Relaxed structures: Hf3TiO8

One point defect at a time was put into Hf3TiO8: O vacancy (4-fold site); Hf vacancy (8-fold site); H interstitial. The perfect cell has 24 atoms. Its lattice was held, and the atoms relaxed.

Hf3TiO8 (I-42m), relaxed in PBE:
{"group": "I-42m", "cell": {"a": 5.05, "c": 10.523}, "sites": [["Hf", "2a", 0, 0, 0], ["Hf", "4d", 0, 0.5, 0.25], ["O", "8i", 0.2067, 0.2067, 0.1584], ["O", "8i", 0.2237, 0.2237, 0.4096], ["Ti", "2b", 0, 0, 0.5]]}

A neutral O vacancy (4-fold site) in Hf3TiO8 (I-42m), 24-atom cell, relaxed in PBE:
23
Lattice="2.5252 2.5252 -5.2614 2.5252 2.5252 5.2614 5.0504 -5.0504 0" pbc="T T T"
Hf 2.529 2.521 -5.227
O 6.52 -1.469 -3.595
O 3.551 1.5 -3.522
Hf 5.073 -2.522 -2.601
Hf 7.572 -0.022 -2.601
O 4.014 -0.996 -1.67
O 6.047 1.036 -1.67
O 1.123 1.073 -1.635
O 3.977 3.927 -1.635
O 6.456 -1.406 -0.934
Hf 5.088 -0.038 -0.007
Ti 2.618 2.433 -0.034
O 3.628 -1.388 0.944
O 6.439 1.422 0.944
O 6.43 -3.65 0.955
O 8.7 -1.38 0.955
O 3.93 1.12 1.512
O 6.024 -0.974 1.756
Hf 2.552 0.016 2.593
Hf 5.034 2.498 2.593
O 6.207 -1.157 4.325
O 3.932 1.118 4.259
Ti 5.059 -0.009 5.247

A neutral Hf vacancy (8-fold site) in Hf3TiO8 (I-42m), 24-atom cell, spin-polarized, relaxed in PBE:
23
Lattice="2.5252 2.5252 -5.2614 2.5252 2.5252 5.2614 5.0504 -5.0504 0" pbc="T T T"
O 6.246 -1.32 -3.509
O 3.825 1.324 -3.509
Hf 5.212 -2.684 -2.432
Hf 4.859 2.689 -2.432
O 4.033 -0.958 -1.792
O 6.038 0.963 -1.792
O 8.561 -1.181 -1.482
O 1.509 1.185 -1.482
O 6.187 -1.548 -0.801
O 3.883 1.553 -0.801
Ti 7.561 -2.523 -0.045
Hf 5.035 0.002 -0.043
O 3.844 -1.542 0.751
O 6.227 1.546 0.751
O 6.592 -3.475 1.306
O 3.479 3.48 1.306
O 6.115 -0.834 1.663
O 3.956 0.839 1.663
Hf 5.09 -2.448 2.482
Hf 4.981 2.453 2.482
O 6.057 -1.031 4.053
O 4.013 1.036 4.053
Ti 5.035 0.003 5.228

A neutral H interstitial in Hf3TiO8 (I-42m), 24-atom cell, spin-polarized, relaxed in PBE:
25
Lattice="2.5252 2.5252 -5.2614 2.5252 2.5252 5.2614 5.0504 -5.0504 0" pbc="T T T"
Hf 2.562 2.513 -5.233
O 6.504 -1.595 -3.631
O 3.735 1.417 -3.618
Hf 4.922 2.657 -2.452
O 3.941 -1.057 -1.778
O 6.23 1.109 -1.733
O 8.852 -1.013 -1.556
O 1.229 1.047 -1.631
O 6.304 -1.437 -1.004
O 3.823 1.472 -0.936
Ti 7.419 2.255 -0.379
Ti 7.543 -2.53 -0.065
Hf 5.008 -0.046 -0.067
O 3.648 -1.625 0.775
O 6.327 1.343 0.841
O 6.41 -3.675 1.025
O 3.748 3.549 0.977
H 2.765 -1.363 1.169
O 6.103 -1.1 1.601
O 3.942 0.865 1.645
Hf 5.016 2.434 2.444
Hf 5.011 -2.594 2.473
Hf 7.584 -0.092 2.67
O 6.399 -1.126 4.23
O 3.762 1.118 4.234
